Computed properties of Sc4ZrAg (P4/mmm)

The starting structure is a calculated one from the Alexandria database (agm005914669).

Our DFT code relaxed the cell in r2SCAN, with our DFT code's soft PAW datasets, plane waves to 500 eV, Gaussian smearing of 0.1 eV. That geometry also served for the hybrid HSE06 (our DFT code). A copy was also relaxed with PBEsol (our DFT code) and the machine-learned potential PET-OMat-S.

Computing times, on virtual CPUs of a shared Intel Xeon server
Method | k-points | One run
r2SCAN (our DFT code) | 11×11×3 | 53 s on 1 CPU
r2SCAN (VASP) | 11×11×3 | not given
PBEsol (our DFT code) | 11×11×3 | 28 s on 1 CPU
r2SCAN (our DFT code, second run) | 11×11×3 | 25 s on 1 CPU
HSEsol (our DFT code) | 10×10×3 | 71 s on 6 CPUs
HSE06 (our DFT code) | 10×10×3 | 61 s on 6 CPUs
PET-OMat-S | n/a | under 1 s on 1 CPU
One run is the wall time to compute the 6-atom cell from scratch, at fixed geometry with those k-points, plus any analysis of its bands, orbitals and charges, which differs between methods.

HSE06 tends to make a metal's bands too wide and its moments too large, so a GGA is often nearer to measurement. The density of states is a broadened average over interpolated bands, and can be 20% or more from the value at the Fermi level itself.

Property | Method and value
Formation energy (eV/atom) | r2SCAN gives −0.055, PBEsol gives −0.066, PET-OMat-S gives −0.058
Volume per atom (Å³) | r2SCAN gives 23.07, PBEsol gives 21.99, PET-OMat-S gives 23.03
Bulk modulus (GPa) | PBEsol gives 69, PET-OMat-S gives 63
Density of states at E_F (states/eV per atom) | r2SCAN gives 1.41, HSE06 gives 0.91, PBEsol gives 1.49
Shear modulus (GPa) | PBEsol gives 33, PET-OMat-S gives 26
Debye temperature from elasticity (K) | PBEsol gives 314, PET-OMat-S gives 281
Highest phonon at Γ (cm⁻¹) | PBEsol gives 192, PET-OMat-S gives 185

It has no band gap in r2SCAN, and the states at the Fermi level are mainly Sc d. It has none in HSEsol or HSE06 either.

At 0 K, PBEsol finds no imaginary vibration at the zone centre.

The crystal is tetragonal (P4/mmm). Its primitive cell in JSON:
{"lattice_angstrom": [[3.2371, 0.0, 0.0], [0.0, 3.2371, 0.0], [0.0, 0.0, 13.2096]], "species": ["Sc", "Sc", "Sc", "Sc", "Zr", "Ag"], "fractional": [[0.0, 0.0, 0.3584], [0.0, 0.0, 0.6416], [0.5, 0.5, 0.1701], [0.5, 0.5, 0.8299], [0.0, 0.0, 0.0], [0.5, 0.5, 0.5]]}